Relaxed structures: AuZn3

In AuZn3, every Zn atom was replaced by Ag, Cd or Hg. Each began in the structure of AuZn3, and the atoms and the lattice relaxed within its symmetry.

AuCd3 (Pm-3m), relaxed in PBEsol (VASP):
{"group": "Pm-3m", "cell": {"a": 4.248}, "sites": [["Au", "1a", 0, 0, 0], ["Cd", "3c", 0, 0.5, 0.5]]}

AuHg3 (Pm-3m), unstable to distortion according to a learned potential, relaxed in PBEsol (VASP):
{"group": "Pm-3m", "cell": {"a": 4.355}, "sites": [["Au", "1a", 0, 0, 0], ["Hg", "3c", 0, 0.5, 0.5]]}

AuAg3 (Pm-3m), held on the lattice of AuZn3, relaxed in PBEsol (VASP):
{"group": "Pm-3m", "cell": {"a": 3.88}, "sites": [["Ag", "3c", 0, 0.5, 0.5], ["Au", "1a", 0, 0, 0]]}
